Computed properties of Ag6AlGa (P-6m2)

This crystal was built from Ti3Ga (P63/mmc) by making a 1 + 1 superlattice of Ga and Al (0001) planes, then replacing Ti by Ag.

GPAW relaxed the cell in PBEsol, with GPAW's PBE PAW data sets, plane waves to 550 eV, Gaussian smearing of 0.1 eV. A copy was also relaxed with the machine-learned potential PET-OMat-S.

Computing times, on virtual CPUs of a shared server
Method | k-points | One run
PBEsol (GPAW) | 7×7×8 | 90 s on 4 CPUs
PET-OMat-S | n/a | under 1 s on 1 CPU
One run is the wall time to compute the 8-atom cell from scratch, at fixed geometry with those k-points, plus any analysis of its bands, orbitals and charges, which differs between methods.

The density of states is a broadened average over interpolated bands, and can be 20% or more from the value at the Fermi level itself.

The crystal is hexagonal (P-6m2). Its primitive cell in JSON:
{"lattice_angstrom": [[5.7458, 0.0, 0.0], [-2.8729, 4.976, 0.0], [0.0, 0.0, 4.5648]], "species": ["Ag", "Ag", "Ag", "Ag", "Ag", "Ag", "Al", "Ga"], "fractional": [[0.3366, 0.1683, 0.75], [0.1692, 0.3384, 0.25], [0.6616, 0.8308, 0.25], [0.8317, 0.6634, 0.75], [0.8317, 0.1683, 0.75], [0.1692, 0.8308, 0.25], [0.3333, 0.6667, 0.75], [0.6667, 0.3333, 0.25]]}

At 0 K, PET-OMat-S finds no imaginary vibration in a supercell of 64 atoms.

Formation energy (eV/atom): PBEsol gives −0.071, PET-OMat-S gives −0.042
Volume per atom (Å³): PBEsol gives 16.31, PET-OMat-S gives 17.33
Bulk modulus (GPa): PET-OMat-S gives 85
Density of states at E_F (states/eV per atom): PBEsol gives 0.30

It has no band gap in PBEsol, and the states at the Fermi level are mainly Ag d and Ag p.